Relaxed structures: AgBr

Hydrostatic pressure was applied to AgBr. The atoms and the lattice relaxed at each pressure.

AgBr (Fm-3m), relaxed in LDA (Quantum ESPRESSO):
{"group": "Fm-3m", "cell": {"a": 5.573}, "sites": [["Ag", "4a", 0, 0, 0], ["Br", "4b", 0, 0, 0.5]]}

AgBr (Fm-3m), relaxed in PBEsol+D3 (SIESTA):
{"group": "Fm-3m", "cell": {"a": 5.62}, "sites": [["Ag", "4a", 0, 0, 0], ["Br", "4b", 0, 0, 0.5]]}

AgBr (Fm-3m), at 1 GPa, relaxed in r2SCAN (VASP):
{"group": "Fm-3m", "cell": {"a": 5.743}, "sites": [["Ag", "4a", 0, 0, 0], ["Br", "4b", 0, 0, 0.5]]}

AgBr (Fm-3m), at 1 GPa, relaxed in LDA (Quantum ESPRESSO):
{"group": "Fm-3m", "cell": {"a": 5.546}, "sites": [["Ag", "4a", 0, 0, 0], ["Br", "4b", 0, 0, 0.5]]}

AgBr (Fm-3m), at 1 GPa, relaxed in PBEsol+D3 (SIESTA):
{"group": "Fm-3m", "cell": {"a": 5.59}, "sites": [["Ag", "4a", 0, 0, 0], ["Br", "4b", 0, 0, 0.5]]}

AgBr (Fm-3m), at 2 GPa, relaxed in r2SCAN (VASP):
{"group": "Fm-3m", "cell": {"a": 5.708}, "sites": [["Ag", "4a", 0, 0, 0], ["Br", "4b", 0, 0, 0.5]]}

AgBr (Fm-3m), at 2 GPa, relaxed in LDA (Quantum ESPRESSO):
{"group": "Fm-3m", "cell": {"a": 5.52}, "sites": [["Ag", "4a", 0, 0, 0], ["Br", "4b", 0, 0, 0.5]]}

AgBr (Fm-3m), at 2 GPa, relaxed in PBEsol+D3 (SIESTA):
{"group": "Fm-3m", "cell": {"a": 5.563}, "sites": [["Ag", "4a", 0, 0, 0], ["Br", "4b", 0, 0, 0.5]]}

AgBr (Fm-3m), at 4 GPa, relaxed in r2SCAN (VASP):
{"group": "Fm-3m", "cell": {"a": 5.645}, "sites": [["Ag", "4a", 0, 0, 0], ["Br", "4b", 0, 0, 0.5]]}

AgBr (Fm-3m), at 4 GPa, relaxed in LDA (Quantum ESPRESSO):
{"group": "Fm-3m", "cell": {"a": 5.475}, "sites": [["Ag", "4a", 0, 0, 0], ["Br", "4b", 0, 0, 0.5]]}

AgBr (Fm-3m), at 4 GPa, relaxed in PBEsol+D3 (SIESTA):
{"group": "Fm-3m", "cell": {"a": 5.514}, "sites": [["Ag", "4a", 0, 0, 0], ["Br", "4b", 0, 0, 0.5]]}
